Relaxed structures from a DFT study of P on O's site in YOF (R-3m)

They can include metastable forms and reference structures, such as a clean host or a free molecule. Learned potentials proposed many of the starting structures, and made any amorphous part.

A periodic cell (F44O43PY44, charge +1), relaxed in r2SCAN:
132
Lattice="-1.8981 -1.0959 12.5995 -11.3886 2.1917 -6.2998 3.7962 -10.9587 -6.2998" pbc="T T T"
P -7.971 -8.554 -10.107
O -7.598 -4.404 -8.608
O -5.597 -7.674 -8.481
Y -3.736 -8.77 -8.02
Y -5.679 -5.473 -8.019
Y -7.379 -8.892 -7.685
F -1.934 -9.895 -7.019
F -7.665 -6.651 -6.965
F -3.747 -6.536 -6.957
F -9.482 -3.314 -7.011
F -0.259 -8.614 -5.755
F -3.8 -8.739 -5.587
F -9.515 -5.473 -5.636
F -5.733 -5.503 -5.632
F -1.899 -5.434 -5.619
F -7.603 -2.202 -5.626
F -7.568 -8.8 -5.456
F -9.679 1.208 -5.454
Y 1.523 -9.606 -4.908
Y -2.005 -9.839 -4.554
Y -3.824 -6.559 -4.562
Y -0.079 -6.469 -4.56
Y -9.491 -3.311 -4.58
Y -5.726 -3.278 -4.578
Y -7.628 0.004 -4.553
Y -5.707 -9.882 -4.46
Y -7.601 -6.56 -4.538
O -5.7 -7.669 -3.98
O -1.93 -7.636 -3.983
O 1.771 -7.633 -4.015
O -7.609 -4.395 -4.019
O -3.824 -4.37 -4.025
O -9.502 -1.129 -4.025
O -5.734 -1.087 -4.029
O 2.255 -10.067 -2.636
O -1.919 -9.855 -2.272
O -7.606 -6.569 -2.282
O -3.817 -6.561 -2.284
O -0.016 -6.543 -2.269
O -9.492 -3.287 -2.323
O -5.736 -3.289 -2.326
O -1.933 -3.273 -2.293
O -7.628 -0.001 -2.304
O -3.838 0.01 -2.336
O -5.72 -9.855 -2.224
O -11.341 -0.081 -2.173
Y 1.924 -7.626 -1.775
Y -5.723 -1.098 -1.756
Y -1.955 -1.103 -1.754
Y -9.501 -7.644 -1.749
Y -5.706 -7.646 -1.72
Y -1.916 -7.647 -1.746
Y -7.609 -4.376 -1.738
Y -3.83 -4.371 -1.746
Y -0.031 -4.359 -1.728
Y -9.468 -1.157 -1.714
F 0.219 -8.888 -0.87
F -3.799 -8.741 -0.676
F -5.71 -5.451 -0.683
F -1.943 -5.465 -0.686
F -9.512 -5.376 -0.733
F -7.6 -2.204 -0.665
F -3.916 -2.209 -0.741
F -0.008 -2.208 -0.652
F -7.619 -8.733 -0.632
F -9.388 1.038 -0.564
F -9.636 -7.476 0.529
F -2.068 -1.17 0.526
F -1.804 -7.7 0.613
F -0.023 -10.947 0.67
F -5.675 -7.625 0.681
F -7.61 -4.385 0.703
F -0.016 -4.436 0.666
F -3.813 -4.345 0.69
F -9.518 -1.112 0.728
F -5.738 -1.071 0.704
Y 0.017 -8.766 1.717
Y -3.786 -8.75 1.697
Y -9.511 -5.472 1.713
Y -1.911 -5.492 1.726
Y -5.688 -5.435 1.729
Y -3.806 -2.166 1.7
Y -7.465 -8.667 1.773
Y -0.04 -2.348 1.758
Y -11.398 -2.181 1.753
Y -7.614 -2.191 1.753
O -1.912 -9.846 2.238
O 1.894 -9.859 2.273
O -5.656 -9.849 2.28
O -3.787 -6.571 2.26
O -0.011 -6.576 2.289
O -7.586 -6.549 2.3
O -9.506 -3.292 2.309
O -5.709 -3.26 2.299
O -1.919 -3.307 2.299
O -7.628 -0.003 2.336
O -3.868 0.092 2.255
O -11.418 -0.003 2.353
O -0.014 -8.761 3.971
O -3.799 -8.736 3.977
O -5.692 -5.465 3.995
O -1.912 -5.454 3.997
O -11.408 -2.19 4.03
O -7.621 -2.179 4.045
O -3.787 -2.168 3.977
Y -1.938 -9.832 4.463
Y -3.806 -0.035 4.511
Y -3.797 -6.553 4.555
Y -0.013 -6.566 4.556
Y -9.512 -3.281 4.574
Y -5.707 -3.278 4.562
Y -1.899 -3.293 4.583
Y -11.441 0.01 4.613
Y -7.605 0.005 4.607
F -0.114 -10.922 5.506
F -1.892 -7.618 5.57
F -7.602 -4.4 5.599
F -3.811 -4.346 5.611
F -5.666 -1.088 5.576
F -1.879 -0.986 5.63
F -0.008 -4.449 5.653
F -9.591 -1.066 5.679
F -0.031 -6.584 7.025
F -5.732 -3.268 6.969
F -1.899 -3.238 6.97
F -7.602 -0.01 6.962
Y -3.837 -4.358 8.025
Y -5.725 -1.094 8.007
Y -1.937 -1.1 8.071
O -1.935 -5.421 8.601
O -3.828 -2.182 8.57
O -1.945 -1.083 10.336

A periodic cell (F44O43PY44, charge +3), relaxed in r2SCAN:
132
Lattice="-1.8981 -1.0959 12.5995 -11.3886 2.1917 -6.2998 3.7962 -10.9587 -6.2998" pbc="T T T"
P -7.631 -8.307 -9.788
O -6.274 -7.826 -8.939
O -7.608 -4.387 -8.633
Y -5.743 -5.411 -8.057
Y -3.686 -8.839 -8.041
Y -7.588 -9.151 -7.47
F -4.091 -6.752 -7.239
F -1.915 -9.863 -7.017
F -9.472 -3.308 -6.997
F -7.558 -6.704 -6.919
F -0.132 -8.689 -5.702
F -2.012 -5.554 -5.714
F -3.742 -8.742 -5.599
F -9.475 -5.472 -5.645
F -5.67 -5.467 -5.64
F -7.592 -2.168 -5.617
F -9.677 1.252 -5.458
F -7.593 -8.829 -5.343
Y 1.647 -9.672 -4.861
Y -3.804 -6.566 -4.563
Y -0.049 -6.521 -4.58
Y -9.473 -3.3 -4.573
Y -5.691 -3.272 -4.561
Y -7.606 0.003 -4.552
Y -5.668 -9.893 -4.454
Y -1.956 -9.845 -4.539
Y -7.574 -6.536 -4.549
O -5.67 -7.667 -4.016
O -1.894 -7.661 -3.988
O 1.836 -7.675 -4.028
O -7.572 -4.371 -4.011
O -3.797 -4.376 -4.006
O -9.496 -1.095 -3.992
O -5.717 -1.079 -4.004
O 2.436 -9.991 -2.591
O -5.695 -9.863 -2.253
O -1.926 -9.871 -2.259
O -7.572 -6.552 -2.296
O -3.773 -6.556 -2.311
O 0.021 -6.566 -2.277
O -9.468 -3.291 -2.31
O -5.671 -3.261 -2.282
O -1.902 -3.279 -2.277
O -7.597 -0.01 -2.292
O -3.805 0.011 -2.29
O -11.385 -0.133 -2.119
Y -9.483 -7.618 -1.787
Y -5.653 -7.632 -1.784
Y 1.927 -7.61 -1.756
Y -1.891 -7.653 -1.748
Y -7.567 -4.374 -1.73
Y -3.79 -4.371 -1.73
Y -0.021 -4.378 -1.726
Y -9.443 -1.193 -1.702
Y -5.676 -1.099 -1.726
Y -1.915 -1.112 -1.717
F 0.246 -8.92 -0.874
F -7.547 -8.746 -0.77
F -3.781 -8.749 -0.685
F -1.909 -5.479 -0.673
F -9.492 -5.409 -0.728
F -5.675 -5.443 -0.693
F -7.576 -2.19 -0.654
F -0.005 -2.202 -0.627
F -3.74 -2.135 -0.618
F -9.379 1.17 -0.613
F -9.47 -7.553 0.521
F -1.797 -7.713 0.621
F -5.603 -7.588 0.604
F -0.048 -10.959 0.709
F -7.586 -4.384 0.701
F 0.008 -4.386 0.698
F -3.788 -4.335 0.709
F -9.52 -1.056 0.683
F -5.671 -1.056 0.722
F -1.77 -0.959 0.812
Y -7.379 -8.571 1.434
Y -3.752 -8.753 1.702
Y 0.025 -8.762 1.718
Y -9.497 -5.451 1.686
Y -1.883 -5.488 1.715
Y -5.655 -5.406 1.73
Y -11.41 -2.201 1.736
Y 0 -2.304 1.803
Y -7.601 -2.186 1.756
Y -3.787 -2.165 1.757
O -1.903 -9.851 2.264
O 1.899 -9.85 2.272
O -5.72 -9.766 2.306
O -7.542 -6.563 2.277
O -3.78 -6.577 2.254
O 0.01 -6.57 2.283
O -9.496 -3.28 2.29
O -5.691 -3.25 2.311
O -1.897 -3.286 2.316
O -11.41 -0.031 2.343
O -7.594 -0.009 2.329
O -3.778 0.103 2.339
O -3.789 -8.763 3.998
O 0.002 -8.758 3.971
O -5.706 -5.475 4.014
O -1.923 -5.497 3.987
O -11.418 -2.21 4.017
O -7.624 -2.181 4.049
O -3.809 -2.193 4.02
Y -1.903 -9.834 4.492
Y -3.802 -6.582 4.529
Y 0.003 -6.579 4.554
Y -1.949 -3.381 4.598
Y -9.517 -3.265 4.569
Y -5.726 -3.295 4.583
Y -3.916 -0.064 4.591
Y -11.426 -0.021 4.577
Y -7.619 0.003 4.614
F -0.053 -10.915 5.545
F -1.885 -7.643 5.59
F -7.63 -4.413 5.582
F -3.811 -4.399 5.624
F -5.708 -1.09 5.618
F -0.013 -4.481 5.654
F -9.604 -1.048 5.681
F -1.998 -1.042 5.686
F -0.004 -6.614 7.021
F -5.724 -3.277 6.972
F -1.903 -3.252 6.979
F -7.633 0.01 7.001
Y -3.832 -4.375 8.035
Y -5.718 -1.099 8.05
Y -1.96 -1.118 8.141
O -1.952 -5.475 8.568
O -3.831 -2.205 8.622
O -1.929 -1.082 10.357

A periodic cell (F44O43PY44, atomic moments summing to 0.6 μB), relaxed in r2SCAN:
132
Lattice="-1.8981 -1.0959 12.5995 -11.3886 2.1917 -6.2998 3.7962 -10.9587 -6.2998" pbc="T T T"
P -7.624 -8.779 -10.621
O -5.639 -7.628 -8.574
O -7.584 -4.387 -8.606
Y -3.78 -8.763 -8.027
Y -5.677 -5.445 -8.034
Y -7.598 -8.705 -7.945
F -1.924 -9.882 -6.998
F -7.597 -6.563 -6.984
F -3.771 -6.557 -6.972
F -9.47 -3.283 -7.005
F -0.134 -8.676 -5.653
F -7.603 -8.751 -5.604
F -3.817 -8.765 -5.624
F -9.499 -5.495 -5.624
F -5.703 -5.473 -5.629
F -1.912 -5.443 -5.613
F -7.588 -2.206 -5.626
Y -5.712 -9.861 -4.562
Y -1.968 -9.856 -4.57
Y -7.602 -6.58 -4.553
Y -3.816 -6.56 -4.571
Y -0.061 -6.493 -4.572
Y -9.476 -3.345 -4.569
Y -5.71 -3.283 -4.582
Y -7.597 -0.002 -4.59
Y 1.612 -9.631 -4.546
O -5.707 -7.667 -4.02
O -1.931 -7.652 -4.008
O 1.83 -7.539 -3.996
O -7.605 -4.407 -4.023
O -3.808 -4.37 -4.022
O -9.486 -1.17 -4.043
O -5.697 -1.092 -4.024
O -11.401 0.035 -2.353
O -5.702 -9.854 -2.29
O -1.908 -9.853 -2.303
O 1.831 -9.791 -2.268
O -7.607 -6.58 -2.288
O -3.824 -6.57 -2.304
O -0.039 -6.545 -2.289
O -9.499 -3.277 -2.306
O -5.738 -3.293 -2.337
O -1.913 -3.278 -2.292
O -7.626 0.015 -2.322
O -3.806 0.002 -2.298
Y -5.699 -7.663 -1.752
Y -0.009 -4.372 -1.768
Y -9.506 -1.081 -1.766
Y -5.718 -1.101 -1.758
Y -9.493 -7.674 -1.698
Y -1.922 -7.658 -1.741
Y 1.877 -7.617 -1.721
Y -7.607 -4.377 -1.74
Y -3.822 -4.373 -1.749
Y -1.92 -1.098 -1.717
F -3.943 -2.233 -0.757
F -3.786 -8.776 -0.699
F -0.037 -8.739 -0.668
F -1.951 -5.488 -0.7
F -9.493 -5.407 -0.711
F -5.709 -5.448 -0.702
F 0.059 -2.26 -0.693
F -7.606 -2.173 -0.711
F -9.524 1.115 -0.69
F -7.572 -8.725 -0.641
F -2.032 -1.443 0.516
F -5.578 -7.601 0.639
F -9.544 -7.502 0.621
F -0.024 -4.557 0.617
F 0.004 -10.958 0.672
F -1.905 -7.678 0.689
F -7.587 -4.352 0.674
F -3.796 -4.385 0.676
F -9.493 -1.078 0.669
F -5.726 -1.085 0.686
Y -0.045 -2.535 1.644
Y -3.735 -8.773 1.736
Y 0.011 -8.784 1.744
Y -7.313 -8.608 1.732
Y -1.924 -5.551 1.747
Y -9.489 -5.453 1.723
Y -5.655 -5.418 1.728
Y -11.384 -2.169 1.721
Y -7.59 -2.183 1.716
Y -3.796 -2.189 1.717
O -1.878 -9.87 2.291
O 1.893 -9.87 2.299
O -5.606 -9.841 2.303
O -3.798 -6.585 2.311
O -0.003 -6.614 2.31
O -7.538 -6.497 2.282
O -1.937 -3.401 2.318
O -9.487 -3.269 2.275
O -5.681 -3.269 2.279
O -11.399 0.016 2.281
O -7.624 0.009 2.29
O -3.861 0.021 2.266
O -3.77 -8.761 4.022
O 0 -8.79 4.038
O -5.67 -5.454 4.012
O -1.896 -5.495 4.03
O -11.378 -2.192 3.982
O -7.558 -2.196 3.968
O -3.781 -2.163 3.995
Y -9.474 -3.278 4.541
Y -1.902 -9.868 4.561
Y -3.789 -6.569 4.579
Y 0 -6.576 4.575
Y -5.681 -3.268 4.555
Y -1.9 -3.279 4.563
Y -11.38 -0.005 4.579
Y -7.595 -0.004 4.56
Y -3.814 0.016 4.569
F -9.387 -1.159 5.536
F -1.893 -7.646 5.625
F -7.583 -4.37 5.597
F -3.784 -4.355 5.613
F -0.002 -4.333 5.588
F -5.693 -1.087 5.608
F -1.877 -1.067 5.61
F -0.073 -10.997 5.697
F -11.148 -0.083 6.841
F -0.01 -6.52 6.972
F -5.696 -3.276 6.975
F -1.904 -3.261 6.979
F -7.582 0.003 6.978
Y -3.816 -4.352 8.03
Y -5.7 -1.1 8.031
Y -1.912 -1.095 8.052
O -1.915 -5.436 8.577
O -3.803 -2.179 8.588
O -1.909 -1.098 10.342

A periodic cell (F44O43PY44, charge +2, atomic moments summing to 0.7 μB), relaxed in r2SCAN:
132
Lattice="-1.8981 -1.0959 12.5995 -11.3886 2.1917 -6.2998 3.7962 -10.9587 -6.2998" pbc="T T T"
O -7.586 -4.386 -8.605
O -5.66 -7.586 -8.524
Y -3.787 -8.76 -8.031
Y -5.66 -5.39 -8.003
Y -7.569 -8.483 -7.706
F -1.918 -9.874 -6.99
F -3.769 -6.563 -6.964
F -9.462 -3.286 -7.006
F -7.597 -6.434 -6.882
F -3.868 -8.799 -5.656
F -9.443 0.929 -5.667
F -0.083 -8.718 -5.633
F -9.517 -5.492 -5.591
F -5.686 -5.448 -5.594
F -1.917 -5.432 -5.622
F -7.628 -2.2 -5.575
F -7.606 -8.704 -5.492
Y -1.953 -9.858 -4.574
Y 1.687 -9.633 -4.591
Y -3.825 -6.557 -4.561
Y -0.078 -6.507 -4.601
Y -5.705 -3.287 -4.551
Y -7.606 -0.011 -4.581
Y -5.695 -9.868 -4.531
Y -7.595 -6.561 -4.468
Y -9.467 -3.384 -4.524
O 1.843 -7.534 -4.056
O -5.698 -7.667 -3.992
O -1.938 -7.66 -4.031
O -7.597 -4.405 -3.966
O -3.808 -4.374 -3.999
O -9.562 -1.205 -3.964
O -5.701 -1.092 -4.01
P -11.423 1.93 -3.958
O -11.363 0.703 -2.859
O -5.696 -9.863 -2.276
O -1.89 -9.863 -2.307
O 1.89 -9.764 -2.264
O -3.817 -6.579 -2.296
O -0.039 -6.573 -2.321
O -5.726 -3.294 -2.299
O -1.916 -3.294 -2.3
O -7.602 0.017 -2.317
O -3.799 -0.001 -2.298
O -7.594 -6.597 -2.226
O -9.484 -3.338 -2.216
Y -0.02 -4.412 -1.819
Y -0.002 -10.919 -1.741
Y -9.495 -7.704 -1.687
Y -5.674 -7.676 -1.727
Y -1.922 -7.665 -1.741
Y 1.865 -7.58 -1.725
Y -7.573 -4.406 -1.685
Y -3.811 -4.387 -1.735
Y -9.369 -1.147 -1.723
Y -5.681 -1.1 -1.745
Y -1.928 -1.111 -1.742
F 0.026 -2.291 -0.79
F -3.786 -8.78 -0.685
F -0.023 -8.742 -0.676
F -5.675 -5.458 -0.656
F -1.952 -5.506 -0.703
F -7.582 -2.158 -0.701
F -3.893 -2.222 -0.734
F -9.654 1.03 -0.712
F -7.572 -8.783 -0.61
F -9.509 -5.565 -0.61
F -1.969 -1.395 0.547
F 0.08 -10.979 0.638
F -0.015 -4.642 0.571
F -1.906 -7.687 0.702
F -5.625 -7.624 0.68
F -3.754 -4.362 0.723
F -7.59 -4.341 0.684
F -9.481 -1.123 0.687
F -5.693 -1.083 0.705
F -9.495 -7.783 0.83
Y -0.024 -2.619 1.408
Y -3.758 -8.787 1.73
Y 0.013 -8.798 1.745
Y -7.39 -8.581 1.734
Y -9.474 -5.429 1.742
Y -5.645 -5.409 1.744
Y -11.383 -2.156 1.742
Y -7.586 -2.179 1.747
Y -3.789 -2.173 1.716
Y -1.926 -5.576 1.763
O -1.879 -9.884 2.276
O 1.893 -9.871 2.347
O -5.686 -9.842 2.284
O -3.806 -6.596 2.318
O -0.007 -6.62 2.334
O -7.538 -6.49 2.291
O -9.487 -3.278 2.299
O -5.677 -3.258 2.296
O -11.392 0.016 2.293
O -7.609 0.009 2.303
O -3.794 0.041 2.263
O -1.841 -3.389 2.354
O -3.794 -8.787 4.004
O -0.006 -8.806 4.045
O -5.671 -5.438 4.028
O -11.383 -2.197 3.976
O -7.581 -2.182 4.002
O -3.799 -2.146 3.992
O -1.914 -5.515 4.067
Y -1.911 -9.882 4.549
Y -3.811 -6.598 4.586
Y -0.01 -6.625 4.574
Y -9.491 -3.276 4.563
Y -2.033 -3.331 4.585
Y -5.709 -3.249 4.571
Y -11.372 -0.009 4.572
Y -7.587 0.002 4.577
F -0.006 -3.946 5.352
F -1.904 -7.687 5.63
F -7.607 -4.347 5.621
F -3.807 -4.34 5.601
F -9.45 -1.129 5.589
F -5.684 -1.07 5.623
F -1.724 -1.148 5.562
F -0.037 -10.995 5.696
F 0 -6.379 6.879
F -5.703 -3.282 6.982
F -1.914 -3.296 6.985
F -7.611 -0.006 6.998
Y -3.829 -4.367 8.036
Y -5.705 -1.109 8.023
Y -1.915 -1.109 8.077
O -1.911 -5.459 8.561
O -3.808 -2.184 8.585
O -1.906 -1.116 10.347

A periodic cell (F44O43PY44, charge +5), relaxed in r2SCAN:
132
Lattice="-1.8981 -1.0959 12.5995 -11.3886 2.1917 -6.2998 3.7962 -10.9587 -6.2998" pbc="T T T"
P -7.603 -8.25 -9.728
O -6.316 -7.775 -8.893
O -7.597 -4.434 -8.617
Y -5.713 -5.406 -8.051
Y -3.647 -8.832 -8.031
Y -7.587 -9.005 -7.27
F -4.07 -6.753 -7.21
F -1.898 -9.881 -7.024
F -9.477 -3.33 -7.004
F -7.573 -6.799 -6.83
F -0.132 -8.719 -5.711
F -2.004 -5.546 -5.718
F -3.763 -8.784 -5.61
F -9.458 -5.473 -5.642
F -5.717 -5.464 -5.633
F -7.642 -2.174 -5.582
F -9.684 1.237 -5.536
F -7.582 -8.854 -5.198
Y 1.657 -9.669 -4.895
Y -1.949 -9.861 -4.55
Y -3.813 -6.576 -4.569
Y -0.075 -6.535 -4.611
Y -7.599 0.003 -4.562
Y -7.577 -6.513 -4.486
Y -9.483 -3.312 -4.536
Y -5.7 -3.281 -4.547
O 1.845 -7.621 -4.107
O -5.663 -7.677 -4.006
O -1.901 -7.671 -4.009
O -3.813 -4.391 -4.015
O -7.611 -4.349 -3.95
O -5.719 -1.091 -4.016
O -9.567 -1.079 -3.944
O -11.415 1.173 -3.074
O 2.515 -9.933 -2.586
O -1.932 -9.881 -2.276
O -7.567 -6.55 -2.262
O -3.767 -6.565 -2.31
O 0.012 -6.603 -2.303
O -5.669 -3.274 -2.272
O -1.914 -3.306 -2.297
O -7.547 -0.003 -2.31
O -3.791 -0.014 -2.323
O -5.678 -9.873 -2.248
O -9.536 -3.254 -2.197
Y -9.476 -7.653 -1.781
Y -1.903 -7.668 -1.756
Y -5.637 -7.637 -1.78
Y 1.91 -7.586 -1.763
Y -0.039 -4.432 -1.774
Y -1.926 -1.129 -1.758
Y -7.563 -4.379 -1.687
Y -3.79 -4.389 -1.73
Y -9.292 -1.152 -1.692
Y -5.635 -1.115 -1.729
F -11.388 -0.543 -1.176
F 0.267 -8.937 -0.879
F -7.528 -8.744 -0.778
F -3.769 -8.762 -0.687
F -9.509 -5.479 -0.702
F -1.907 -5.494 -0.669
F -5.664 -5.443 -0.667
F -7.535 -2.168 -0.654
F -0.017 -2.247 -0.74
F -9.405 1.149 -0.661
F -3.724 -2.143 -0.622
F -1.789 -7.718 0.618
F -9.48 -7.639 0.565
F -5.569 -7.593 0.617
F 0.02 -4.463 0.641
F -0.024 -10.987 0.691
F -7.595 -4.374 0.7
F -3.745 -4.328 0.735
F -9.558 -1.174 0.653
F -5.639 -1.065 0.731
F -1.735 -0.961 0.76
Y -7.347 -8.583 1.414
Y -0.001 -2.396 1.477
Y -3.732 -8.756 1.697
Y 0.033 -8.796 1.689
Y -9.475 -5.452 1.685
Y -1.867 -5.503 1.734
Y -5.631 -5.412 1.732
Y -3.789 -2.162 1.743
Y -11.401 -2.199 1.833
Y -7.599 -2.214 1.771
Y -9.435 1.046 1.871
O -1.899 -9.871 2.241
O 1.902 -9.87 2.276
O -5.731 -9.771 2.313
O -7.533 -6.574 2.262
O -3.735 -6.565 2.288
O 0.015 -6.595 2.28
O -9.496 -3.317 2.332
O -5.686 -3.263 2.308
O -7.592 -0.043 2.32
O -3.738 0.105 2.341
O -1.823 -3.274 2.351
O -11.395 -0.048 2.36
O 0.006 -8.799 3.947
O -3.775 -8.763 3.991
O -5.699 -5.487 4.017
O -11.416 -2.228 4.037
O -3.849 -2.188 4.003
O -1.849 -5.454 4.082
O -7.632 -2.197 4.053
Y -1.898 -9.868 4.47
Y 0.006 -6.687 4.524
Y -3.785 -6.588 4.544
Y -9.516 -3.294 4.595
Y -5.761 -3.303 4.585
Y -2.093 -3.343 4.595
Y -3.947 -0.057 4.587
Y -11.398 -0.018 4.571
Y -7.615 -0.015 4.617
F -0.06 -10.929 5.524
F -1.865 -7.683 5.591
F -7.641 -4.414 5.595
F -3.837 -4.385 5.608
F -5.717 -1.097 5.614
F -1.973 -1.035 5.639
F -9.593 -1.073 5.678
F 0.012 -6.305 6.819
F -1.84 -3.353 6.932
F -5.731 -3.293 6.969
F -7.647 0.005 7.005
Y -3.845 -4.407 8.03
Y -5.718 -1.117 8.022
Y -1.963 -1.146 8.16
O -1.948 -5.503 8.573
O -3.817 -2.237 8.588
O -1.923 -1.107 10.355

A periodic cell (F44O43PY44, charge +4, atomic moments summing to 0.7 μB), relaxed in r2SCAN:
132
Lattice="-1.8981 -1.0959 12.5995 -11.3886 2.1917 -6.2998 3.7962 -10.9587 -6.2998" pbc="T T T"
P -7.585 -8.485 -9.924
O -6.297 -8.117 -9.065
O -7.6 -4.364 -8.631
Y -3.664 -8.857 -8.035
Y -5.715 -5.336 -8.028
Y -7.59 -9.066 -7.381
F -4.188 -6.803 -7.27
F -1.923 -9.882 -7.019
F -7.564 -6.752 -7.021
F -9.472 -3.29 -7.007
F -0.153 -8.699 -5.719
F -2.04 -5.567 -5.736
F -9.447 -5.475 -5.655
F -5.711 -5.465 -5.651
F -3.738 -8.743 -5.604
F -7.596 -2.177 -5.621
F -9.621 1.214 -5.517
F -7.598 -8.81 -5.292
Y 1.595 -9.69 -4.889
Y -3.81 -6.564 -4.573
Y -0.058 -6.52 -4.59
Y -9.463 -3.314 -4.565
Y -5.695 -3.264 -4.556
Y -7.604 -0.009 -4.563
Y -1.969 -9.845 -4.535
Y -7.578 -6.524 -4.522
Y -5.658 -9.896 -4.446
O -5.672 -7.661 -4.021
O -1.896 -7.654 -3.995
O 1.825 -7.72 -3.995
O -7.574 -4.366 -3.994
O -3.808 -4.374 -4.022
O -9.511 -1.114 -4.011
O -5.724 -1.078 -4.001
O 2.542 -10.239 -2.762
O -1.936 -9.859 -2.251
O -3.779 -6.552 -2.323
O -7.578 -6.549 -2.294
O 0.006 -6.546 -2.284
O -9.473 -3.284 -2.294
O -5.675 -3.261 -2.28
O -1.914 -3.276 -2.297
O -7.618 -0.019 -2.302
O -3.816 0.011 -2.296
O -5.697 -9.861 -2.25
O -11.396 0.018 -2.194
Y -9.487 -7.625 -1.774
Y -5.653 -7.627 -1.796
Y -1.914 -7.643 -1.761
Y -0.038 -4.366 -1.763
Y 1.905 -7.523 -1.738
Y -7.569 -4.366 -1.715
Y -3.796 -4.369 -1.736
Y -9.464 -1.162 -1.719
Y -5.686 -1.105 -1.722
Y -1.932 -1.111 -1.732
F 0.374 -8.978 -0.949
F -7.545 -8.729 -0.776
F -3.784 -8.741 -0.685
F -1.924 -5.476 -0.687
F -9.486 -5.446 -0.696
F -5.681 -5.441 -0.698
F -0.02 -2.218 -0.65
F -7.588 -2.194 -0.649
F -3.749 -2.14 -0.628
F -9.397 1.197 -0.593
F -1.75 -7.732 0.585
F -9.502 -7.634 0.6
F -5.576 -7.567 0.595
F -0.076 -10.941 0.705
F -7.584 -4.419 0.732
F 0.01 -4.435 0.655
F -3.795 -4.344 0.704
F -5.672 -1.061 0.721
F -9.516 -1.048 0.669
F -1.795 -0.971 0.792
Y -7.296 -8.6 1.403
Y -3.729 -8.754 1.699
Y 0.03 -8.77 1.732
Y -9.496 -5.463 1.699
Y -1.881 -5.508 1.701
Y -5.645 -5.412 1.73
Y -0.004 -2.395 1.677
Y -11.409 -2.192 1.72
Y -7.599 -2.188 1.749
Y -3.794 -2.174 1.744
O -5.678 -9.777 2.291
O -1.9 -9.843 2.271
O 1.893 -9.849 2.287
O -7.54 -6.634 2.318
O -3.763 -6.582 2.251
O 0.02 -6.577 2.283
O -9.501 -3.279 2.276
O -5.686 -3.255 2.307
O -1.886 -3.308 2.283
O -11.408 -0.026 2.332
O -7.595 -0.012 2.332
O -3.798 0.102 2.339
O -3.79 -8.755 4.007
O 0.003 -8.754 3.984
O -5.69 -5.467 4.016
O -1.904 -5.483 3.978
O -11.426 -2.205 3.998
O -7.618 -2.184 4.036
O -3.789 -2.2 4.009
Y -1.904 -9.832 4.489
Y -3.771 -6.567 4.523
Y 0.008 -6.574 4.555
Y -1.931 -3.355 4.567
Y -5.713 -3.284 4.576
Y -9.517 -3.24 4.557
Y -3.953 -0.082 4.598
Y -11.42 -0.023 4.561
Y -7.623 0.001 4.614
F -0.063 -10.922 5.534
F -1.886 -7.629 5.596
F -7.616 -4.387 5.587
F -3.788 -4.393 5.616
F -0.014 -4.415 5.611
F -5.713 -1.107 5.603
F -9.583 -1.063 5.659
F -2.001 -0.95 5.693
F 0 -6.614 7.02
F -5.721 -3.269 6.97
F -1.899 -3.207 6.95
F -7.618 0.004 6.993
Y -3.845 -4.366 8.015
Y -5.727 -1.096 8.049
Y -1.973 -1.119 8.149
O -1.962 -5.467 8.535
O -3.839 -2.2 8.615
O -1.93 -1.09 10.362

A periodic cell (F22O21PY22, charge +1), relaxed in r2SCAN:
66
Lattice="7.5924 -6.5752 0 -7.5924 -2.1917 6.2998 -1.8981 -7.6711 -6.2998" pbc="T T T"
F 0.121 -9.012 -5.783
Y 1.842 -9.826 -4.584
Y 3.595 -12.97 -4.539
O -0.064 -11.09 -3.988
O 3.751 -10.87 -3.993
P -1.94 -7.918 -4.025
O 1.914 -7.636 -4.035
O -1.875 -9.235 -2.818
O 1.828 -9.828 -2.354
O 5.694 -9.866 -2.342
O -5.678 -9.843 -2.32
O 0.014 -13.198 -2.239
O -3.878 -6.482 -2.208
O 0.032 -6.515 -2.249
Y 0.06 -10.96 -1.764
Y 0.031 -4.367 -1.82
Y -3.87 -10.982 -1.737
Y 3.763 -10.88 -1.729
Y -5.682 -7.679 -1.743
Y 1.878 -7.657 -1.737
Y 5.682 -7.686 -1.75
Y -1.912 -7.424 -1.488
F -1.898 -11.716 -0.876
F -5.613 -12.06 -0.807
F 0.052 -2.28 -0.808
F 1.85 -11.95 -0.691
F -3.648 -8.835 -0.713
F -0.127 -8.807 -0.697
F 3.637 -8.803 -0.74
F 1.973 -5.502 -0.689
F -7.562 -8.813 -0.628
F -1.947 -5.358 -0.645
F 5.609 -8.156 0.461
F -5.577 -7.632 0.598
F 0.014 -4.643 0.569
F -1.925 -14.17 0.663
F -3.825 -10.982 0.675
F -0.003 -10.961 0.689
F 1.847 -7.704 0.667
F -3.78 -4.381 0.718
F 3.73 -4.294 0.667
F -1.884 -7.635 0.765
Y -0.012 -2.593 1.418
Y -1.903 -12.028 1.722
Y -3.769 -8.789 1.74
Y 0.024 -8.808 1.745
Y 3.828 -8.794 1.71
Y -7.416 -8.649 1.704
Y 1.875 -5.584 1.747
Y -5.65 -5.442 1.71
Y -1.905 -5.557 1.829
O 3.791 -6.59 2.246
O -7.55 -6.532 2.241
O -1.891 -9.863 2.259
O 1.919 -9.86 2.277
O -3.792 -6.601 2.305
O 0.008 -6.627 2.345
O -1.845 -3.414 2.361
O -3.787 -8.799 3.987
O 0.002 -8.797 4.027
O -5.656 -5.493 3.975
O -1.865 -5.564 4.084
Y -5.668 -3.305 4.542
Y -3.804 -6.618 4.572
Y 0.019 -6.642 4.598
F -1.94 -7.786 5.73
